Relaxed structures: InSn

In InSn, every In atom was replaced by Mg, Zn or Ga. Each began in the structure of InSn, and the atoms and the lattice relaxed within its symmetry.

InSn (P-6m2), relaxed in r2SCAN (our DFT code):
{"group": "P-6m2", "cell": {"a": 3.322, "c": 5.59}, "sites": [["In", "1a", 0, 0, 0], ["Sn", "1d", "1/3", "2/3", 0.5]]}

InSn (P-6m2), relaxed in PBEsol (our DFT code):
{"group": "P-6m2", "cell": {"a": 3.295, "c": 5.519}, "sites": [["In", "1a", 0, 0, 0], ["Sn", "1d", "1/3", "2/3", 0.5]]}

InSn (P-6m2), relaxed in PBEsol+D3(BJ) (GPAW):
{"group": "P-6m2", "cell": {"a": 3.235, "c": 5.409}, "sites": [["In", "1a", 0, 0, 0], ["Sn", "1d", "1/3", "2/3", 0.5]]}

InSn (P-6m2), relaxed in MS2 (VASP):
{"group": "P-6m2", "cell": {"a": 3.283, "c": 5.495}, "sites": [["In", "1a", 0, 0, 0], ["Sn", "1d", "1/3", "2/3", 0.5]]}

InSn (P-6m2), relaxed in rMS-RPBEl (VASP):
{"group": "P-6m2", "cell": {"a": 3.323, "c": 5.568}, "sites": [["In", "1a", 0, 0, 0], ["Sn", "1d", "1/3", "2/3", 0.5]]}

InSn (P-6m2), relaxed in HSE06 (our DFT code):
{"group": "P-6m2", "cell": {"a": 3.26, "c": 5.886}, "sites": [["In", "1a", 0, 0, 0], ["Sn", "1d", "1/3", "2/3", 0.5]]}

MgSn (P-6m2), relaxed in r2SCAN (our DFT code):
{"group": "P-6m2", "cell": {"a": 3.38, "c": 4.865}, "sites": [["Mg", "1a", 0, 0, 0], ["Sn", "1d", "1/3", "2/3", 0.5]]}

MgSn (P-6m2), relaxed in PBEsol (our DFT code):
{"group": "P-6m2", "cell": {"a": 3.315, "c": 4.993}, "sites": [["Mg", "1a", 0, 0, 0], ["Sn", "1d", "1/3", "2/3", 0.5]]}

MgSn (P-6m2), relaxed in PBEsol+D3(BJ) (GPAW):
{"group": "P-6m2", "cell": {"a": 3.256, "c": 4.901}, "sites": [["Mg", "1a", 0, 0, 0], ["Sn", "1d", "1/3", "2/3", 0.5]]}

MgSn (P-6m2), relaxed in MS2 (VASP):
{"group": "P-6m2", "cell": {"a": 3.304, "c": 5.008}, "sites": [["Mg", "1a", 0, 0, 0], ["Sn", "1d", "1/3", "2/3", 0.5]]}

MgSn (P-6m2), relaxed in rMS-RPBEl (VASP):
{"group": "P-6m2", "cell": {"a": 3.342, "c": 5.055}, "sites": [["Mg", "1a", 0, 0, 0], ["Sn", "1d", "1/3", "2/3", 0.5]]}

MgSn (P-6m2), relaxed in HSE06 (our DFT code):
{"group": "P-6m2", "cell": {"a": 3.468, "c": 4.679}, "sites": [["Mg", "1a", 0, 0, 0], ["Sn", "1d", "1/3", "2/3", 0.5]]}

ZnSn (P-6m2), unstable to distortion according to a learned potential, relaxed in r2SCAN (our DFT code):
{"group": "P-6m2", "cell": {"a": 3.455, "c": 4.278}, "sites": [["Sn", "1d", "1/3", "2/3", 0.5], ["Zn", "1a", 0, 0, 0]]}

ZnSn (P-6m2), unstable to distortion according to a learned potential, relaxed in PBEsol (our DFT code):
{"group": "P-6m2", "cell": {"a": 3.402, "c": 4.293}, "sites": [["Sn", "1d", "1/3", "2/3", 0.5], ["Zn", "1a", 0, 0, 0]]}

ZnSn (P-6m2), unstable to distortion according to a learned potential, relaxed in PBEsol+D3(BJ) (GPAW):
{"group": "P-6m2", "cell": {"a": 3.322, "c": 4.262}, "sites": [["Sn", "1d", "1/3", "2/3", 0.5], ["Zn", "1a", 0, 0, 0]]}

ZnSn (P-6m2), unstable to distortion according to a learned potential, relaxed in MS2 (VASP):
{"group": "P-6m2", "cell": {"a": 3.346, "c": 4.347}, "sites": [["Sn", "1d", "1/3", "2/3", 0.5], ["Zn", "1a", 0, 0, 0]]}

ZnSn (P-6m2), unstable to distortion according to a learned potential, relaxed in rMS-RPBEl (VASP):
{"group": "P-6m2", "cell": {"a": 3.384, "c": 4.386}, "sites": [["Sn", "1d", "1/3", "2/3", 0.5], ["Zn", "1a", 0, 0, 0]]}

ZnSn (P-6m2), unstable to distortion according to a learned potential, relaxed in HSE06 (our DFT code):
{"group": "P-6m2", "cell": {"a": 3.422, "c": 4.423}, "sites": [["Sn", "1d", "1/3", "2/3", 0.5], ["Zn", "1a", 0, 0, 0]]}

GaSn (P-6m2), unstable to distortion according to a learned potential, relaxed in r2SCAN (our DFT code):
{"group": "P-6m2", "cell": {"a": 3.21, "c": 5.191}, "sites": [["Ga", "1a", 0, 0, 0], ["Sn", "1d", "1/3", "2/3", 0.5]]}

GaSn (P-6m2), unstable to distortion according to a learned potential, relaxed in PBEsol (our DFT code):
{"group": "P-6m2", "cell": {"a": 3.188, "c": 5.146}, "sites": [["Ga", "1a", 0, 0, 0], ["Sn", "1d", "1/3", "2/3", 0.5]]}

GaSn (P-6m2), unstable to distortion according to a learned potential, relaxed in PBEsol+D3(BJ) (GPAW):
{"group": "P-6m2", "cell": {"a": 3.131, "c": 5.069}, "sites": [["Ga", "1a", 0, 0, 0], ["Sn", "1d", "1/3", "2/3", 0.5]]}

GaSn (P-6m2), unstable to distortion according to a learned potential, relaxed in MS2 (VASP):
{"group": "P-6m2", "cell": {"a": 3.172, "c": 5.115}, "sites": [["Ga", "1a", 0, 0, 0], ["Sn", "1d", "1/3", "2/3", 0.5]]}

GaSn (P-6m2), unstable to distortion according to a learned potential, relaxed in rMS-RPBEl (VASP):
{"group": "P-6m2", "cell": {"a": 3.206, "c": 5.161}, "sites": [["Ga", "1a", 0, 0, 0], ["Sn", "1d", "1/3", "2/3", 0.5]]}

GaSn (P-6m2), unstable to distortion according to a learned potential, relaxed in HSE06 (our DFT code) (doubtful: it relaxed to a cell whose proportions differ from the given one's by over 8%):
{"group": "P-6m2", "cell": {"a": 3.148, "c": 5.525}, "sites": [["Ga", "1a", 0, 0, 0], ["Sn", "1d", "1/3", "2/3", 0.5]]}

MgSn (P-6m2), held on the lattice of InSn, relaxed in r2SCAN (our DFT code):
{"group": "P-6m2", "cell": {"a": 3.322, "c": 5.589}, "sites": [["Mg", "1a", 0, 0, 0], ["Sn", "1d", "1/3", "2/3", 0.5]]}

MgSn (P-6m2), held on the lattice of InSn, relaxed in PBEsol (our DFT code):
{"group": "P-6m2", "cell": {"a": 3.295, "c": 5.52}, "sites": [["Mg", "1a", 0, 0, 0], ["Sn", "1d", "1/3", "2/3", 0.5]]}

MgSn (P-6m2), held on the lattice of InSn, relaxed in PBEsol+D3(BJ) (GPAW):
{"group": "P-6m2", "cell": {"a": 3.234, "c": 5.412}, "sites": [["Mg", "1a", 0, 0, 0], ["Sn", "1d", "1/3", "2/3", 0.5]]}

MgSn (P-6m2), held on the lattice of InSn, relaxed in MS2 (VASP):
{"group": "P-6m2", "cell": {"a": 3.282, "c": 5.497}, "sites": [["Mg", "1a", 0, 0, 0], ["Sn", "1d", "1/3", "2/3", 0.5]]}

MgSn (P-6m2), held on the lattice of InSn, relaxed in rMS-RPBEl (VASP):
{"group": "P-6m2", "cell": {"a": 3.322, "c": 5.571}, "sites": [["Mg", "1a", 0, 0, 0], ["Sn", "1d", "1/3", "2/3", 0.5]]}

MgSn (P-6m2), held on the lattice of InSn, relaxed in HSE06 (our DFT code):
{"group": "P-6m2", "cell": {"a": 3.258, "c": 5.89}, "sites": [["Mg", "1a", 0, 0, 0], ["Sn", "1d", "1/3", "2/3", 0.5]]}
